Relaxed structures: CaSbO4

In CaSbO4, one O atom in 16 (site 2 of 4) was replaced by F, S or Cl. All runs used one cell of 24 atoms, in which the atoms and the lattice relaxed.

CaSbO4 (P-1), relaxed in SG4 (VASP):
{"group": "P-1", "cell": {"a": 5.243, "b": 5.563, "c": 6.239, "alpha": 73.92, "beta": 79.11, "gamma": 84.2}, "sites": [["Ca", "2i", 0.2098, 0.4222, 0.2646], ["O", "2i", 0.0158, 0.16, 0.1131], ["O", "2i", 0.1662, 0.3575, 0.6411], ["O", "2i", 0.4584, 0.7655, 0.0466], ["O", "2i", 0.487, 0.0688, 0.3856], ["Sb", "2i", 0.2711, 0.0675, 0.8566]]}

F substituting for O (site 2 of 4) in CaSbO4 (P-1), 1 in 16, spin-polarized, relaxed in HSE06 (our DFT code):
24
Lattice="-0.6901 3.8725 -5.9647 4.7276 -5.529 0.0218 -5.7734 -5.5038 -0.0374" pbc="T T T"
O -4.194 -2.841 -5.663
O 1.165 -2.912 -5.648
O -1.41 -6.137 -5.291
O -0.951 -0.622 -5.344
Sb -2.552 -1.805 -5.138
Sb 2.77 -1.814 -5.049
Ca -0.194 -4.367 -4.443
Ca 0.418 1.043 -4.338
O -1.959 -3.027 -3.822
O 3.433 -3.048 -3.803
O -3.409 -0.597 -3.74
O 1.838 -0.725 -3.597
O 2.031 -6.196 -2.488
O -3.612 -6.579 -2.295
F 0.148 -3.773 -2.262
O -5.135 -4.165 -2.141
Ca -2.184 -8.345 -1.597
Ca -1.728 -2.654 -1.621
Sb -4.492 -5.405 -0.883
Sb 0.805 -5.466 -0.821
O -0.33 -1.05 -0.653
O -0.855 -6.727 -0.56
O -2.839 -4.373 -0.404
O 2.405 -4.336 -0.161

F substituting for O (site 2 of 4) in CaSbO4 (P-1), 1 in 16, spin-polarized, relaxed in PBEsol (our DFT code):
24
Lattice="-0.6719 3.8173 -5.9488 4.7382 -5.47 -0.0069 -5.8467 -5.4966 -0.0577" pbc="T T T"
O 1.192 -2.951 -5.662
O -4.216 -2.9 -5.672
O -0.986 -0.592 -5.382
O -1.466 -6.099 -5.339
Sb -2.574 -1.82 -5.146
Sb 2.789 -1.823 -5.052
Ca -0.233 -4.352 -4.504
Ca 0.418 1.014 -4.355
O -1.958 -3.02 -3.799
O 3.48 -3.034 -3.778
O -3.421 -0.569 -3.755
O 1.831 -0.728 -3.604
O 2.028 -6.129 -2.519
O -3.673 -6.598 -2.313
F 0.093 -3.823 -2.306
O -5.213 -4.172 -2.193
Ca -2.221 -8.313 -1.604
Ca -1.742 -2.655 -1.607
Sb -4.559 -5.4 -0.908
Sb 0.787 -5.421 -0.853
O -0.873 -6.72 -0.57
O -0.322 -1.091 -0.642
O -2.913 -4.325 -0.423
O 2.388 -4.267 -0.174

F substituting for O (site 2 of 4) in CaSbO4 (P-1), 1 in 16, spin-polarized, relaxed in r2SCAN (our DFT code):
24
Lattice="-0.6738 3.8488 -5.9445 4.7157 -5.5018 0.0058 -5.797 -5.5095 -0.0443" pbc="T T T"
O 1.167 -2.936 -5.66
O -4.2 -2.873 -5.645
O -0.967 -0.623 -5.378
O -1.451 -6.126 -5.295
Sb -2.555 -1.828 -5.12
Sb 2.756 -1.819 -5.045
Ca -0.209 -4.361 -4.458
Ca 0.401 1.026 -4.348
O 3.417 -3.052 -3.791
O -1.965 -3.038 -3.782
O -3.387 -0.58 -3.735
O 1.803 -0.732 -3.603
O -2.621 -0.62 -2.508
O -3.618 -6.578 -2.293
F 0.202 -3.729 -2.275
O -5.166 -4.171 -2.159
Ca -2.227 -8.351 -1.593
Ca -1.714 -2.668 -1.59
Sb 0.781 -5.466 -0.866
Sb -4.52 -5.405 -0.89
O -0.325 -1.067 -0.647
O -0.866 -6.767 -0.534
O -2.872 -4.363 -0.404
O 2.358 -4.32 -0.183

S substituting for O (site 2 of 4) in CaSbO4 (P-1), 1 in 16, relaxed in HSE06 (our DFT code):
24
Lattice="-0.7543 4.0286 -6.0482 4.7449 -5.6652 0.1273 -5.6624 -5.5266 0.0185" pbc="T T T"
O 1.091 -2.869 -5.698
O -4.146 -2.755 -5.744
O -1.323 -6.204 -5.199
O -0.88 -0.624 -5.17
Sb -2.54 -1.715 -5.122
Sb 2.747 -1.836 -5.047
Ca -0.172 -4.423 -4.51
Ca 0.488 1.14 -4.349
O -1.981 -3.045 -3.892
O 3.456 -3.087 -3.836
O -3.47 -0.572 -3.699
O 1.848 -0.706 -3.602
O -3.362 -6.456 -2.257
O 1.594 -6.612 -2.239
O -5.002 -4.111 -2.06
S 0.602 -3.628 -2.071
Ca -2.153 -8.402 -1.551
Ca -1.891 -2.674 -1.624
Sb -4.394 -5.431 -0.843
Sb 0.85 -5.471 -0.687
O -0.38 -1 -0.749
O -0.782 -6.614 -0.608
O -2.761 -4.374 -0.234
O 2.499 -4.486 -0.038

S substituting for O (site 2 of 4) in CaSbO4 (P-1), 1 in 16, relaxed in PBEsol (our DFT code):
24
Lattice="-0.7407 3.9656 -6.0314 4.7478 -5.6081 0.0949 -5.7146 -5.5126 -0.0103" pbc="T T T"
O -4.163 -2.821 -5.761
O 1.095 -2.903 -5.728
O -1.369 -6.173 -5.248
O -0.902 -0.61 -5.204
Sb 2.75 -1.849 -5.051
Sb -2.556 -1.748 -5.13
Ca -0.193 -4.418 -4.557
Ca 0.478 1.105 -4.357
O -1.966 -3.06 -3.873
O 3.476 -3.087 -3.815
O -3.509 -0.593 -3.712
O 1.85 -0.695 -3.61
O 1.558 -6.609 -2.278
O -3.38 -6.438 -2.286
S 0.624 -3.579 -2.15
O -5.084 -4.118 -2.117
Ca -2.19 -8.367 -1.575
Ca -1.87 -2.67 -1.621
Sb -4.446 -5.417 -0.874
Sb 0.829 -5.422 -0.734
O -0.381 -1.04 -0.735
O -0.805 -6.606 -0.633
O -2.814 -4.328 -0.258
O 2.476 -4.414 -0.053

S substituting for O (site 2 of 4) in CaSbO4 (P-1), 1 in 16, relaxed in r2SCAN (our DFT code):
24
Lattice="-0.7727 4.0155 -6.0559 4.7514 -5.6568 0.1343 -5.6603 -5.5107 -0.0004" pbc="T T T"
O -4.162 -2.767 -5.775
O 1.076 -2.879 -5.712
O -1.337 -6.192 -5.215
O -0.894 -0.621 -5.171
Sb -2.558 -1.721 -5.133
Sb 2.732 -1.851 -5.046
Ca -0.184 -4.419 -4.521
Ca 0.487 1.132 -4.353
O -2.008 -3.062 -3.9
O 3.455 -3.101 -3.831
O -3.511 -0.576 -3.72
O 1.817 -0.721 -3.607
O -3.324 -6.422 -2.273
O 1.619 -6.59 -2.239
O -4.993 -4.081 -2.083
S 0.609 -3.601 -2.088
Ca -2.147 -8.382 -1.56
Ca -1.897 -2.675 -1.631
Sb -4.392 -5.414 -0.865
O -0.386 -1.004 -0.763
Sb 0.855 -5.449 -0.695
O -0.777 -6.608 -0.618
O -2.761 -4.353 -0.236
O 2.503 -4.467 -0.029

S substituting for O (site 2 of 4) in CaSbO4 (P-1), 1 in 16, relaxed in SG4 (VASP):
24
Lattice="-0.7378 3.9957 -6.0438 4.7479 -5.6335 0.1042 -5.7102 -5.5329 0.0056" pbc="T T T"
O -4.158 -2.812 -5.759
O 1.098 -2.896 -5.728
O -1.358 -6.193 -5.231
O -0.892 -0.605 -5.201
Sb 2.754 -1.845 -5.057
Sb -2.549 -1.739 -5.133
Ca -0.186 -4.423 -4.546
Ca 0.486 1.124 -4.362
O -1.967 -3.064 -3.875
O 3.474 -3.096 -3.82
O -3.497 -0.582 -3.715
O 1.852 -0.694 -3.617
O 1.564 -6.625 -2.262
O -3.381 -6.464 -2.268
O -5.069 -4.124 -2.098
S 0.622 -3.596 -2.129
Ca -2.19 -8.402 -1.559
Ca -1.875 -2.681 -1.619
Sb -4.441 -5.438 -0.855
Sb 0.831 -5.444 -0.72
O -0.384 -1.036 -0.74
O -0.805 -6.625 -0.624
O -2.808 -4.35 -0.244
O 2.479 -4.438 -0.045

Cl substituting for O (site 2 of 4) in CaSbO4 (P-1), 1 in 16, spin-polarized, relaxed in HSE06 (our DFT code):
24
Lattice="-0.661 3.9411 -6.0215 4.6954 -5.5838 0.0298 -5.7778 -5.5974 -0.0047" pbc="T T T"
O -4.191 -2.897 -5.732
O 1.168 -2.944 -5.724
O -1.427 -6.231 -5.355
O -0.966 -0.692 -5.25
Sb -2.585 -1.858 -5.106
Sb 2.78 -1.821 -5.106
Ca -0.296 -4.426 -4.647
Ca 0.468 1.062 -4.376
O 3.496 -3.033 -3.87
O -2.046 -3.121 -3.795
O -3.513 -0.673 -3.724
O 1.931 -0.663 -3.642
O 1.743 -6.461 -2.405
Cl 0.679 -3.344 -2.388
O -3.401 -6.478 -2.315
O -5.16 -4.255 -2.13
Ca -2.26 -8.468 -1.601
Ca -1.843 -2.694 -1.586
Sb -4.502 -5.51 -0.889
Sb 0.732 -5.553 -0.743
O -0.355 -1.046 -0.695
O -0.862 -6.882 -0.434
O -2.867 -4.458 -0.321
O 2.355 -4.434 -0.124

Cl substituting for O (site 2 of 4) in CaSbO4 (P-1), 1 in 16, spin-polarized, relaxed in PBEsol (our DFT code):
24
Lattice="-0.649 3.8708 -5.9995 4.7079 -5.5206 -0.0048 -5.8348 -5.5691 -0.0337" pbc="T T T"
O -4.214 -2.96 -5.738
O 1.177 -2.984 -5.743
O -1.475 -6.195 -5.399
O -0.997 -0.668 -5.306
Sb -2.602 -1.886 -5.123
Sb 2.783 -1.84 -5.102
Ca -0.307 -4.42 -4.685
Ca 0.442 1.018 -4.388
O -2.028 -3.126 -3.783
O 3.511 -3.036 -3.837
O -3.512 -0.659 -3.742
O 1.937 -0.651 -3.646
O 1.805 -6.364 -2.463
Cl 0.674 -3.32 -2.43
O -3.433 -6.458 -2.34
O -5.246 -4.256 -2.185
Ca -2.302 -8.424 -1.616
Ca -1.842 -2.691 -1.581
Sb -4.565 -5.491 -0.917
Sb 0.722 -5.497 -0.8
O -0.356 -1.098 -0.67
O -0.888 -6.86 -0.473
O -2.934 -4.401 -0.349
O 2.338 -4.36 -0.141

Cl substituting for O (site 2 of 4) in CaSbO4 (P-1), 1 in 16, spin-polarized, relaxed in r2SCAN (our DFT code):
24
Lattice="-0.6599 3.9232 -6.0211 4.6932 -5.5639 0.0255 -5.7863 -5.5868 -0.0123" pbc="T T T"
O 1.16 -2.956 -5.733
O -4.2 -2.917 -5.742
O -1.447 -6.215 -5.37
O -0.975 -0.693 -5.256
Sb -2.595 -1.871 -5.104
Sb 2.769 -1.827 -5.107
Ca -0.3 -4.425 -4.652
Ca 0.459 1.05 -4.389
O 3.493 -3.035 -3.864
O -2.065 -3.138 -3.784
O -3.521 -0.666 -3.727
O 1.925 -0.653 -3.653
O 1.814 -6.385 -2.418
Cl 0.687 -3.305 -2.407
O -3.375 -6.448 -2.32
O -5.17 -4.241 -2.149
Ca -2.279 -8.457 -1.599
Ca -1.844 -2.702 -1.577
Sb -4.515 -5.5 -0.902
Sb 0.72 -5.54 -0.764
O -0.36 -1.061 -0.698
O -0.867 -6.892 -0.431
O -2.883 -4.44 -0.317
O 2.335 -4.414 -0.129
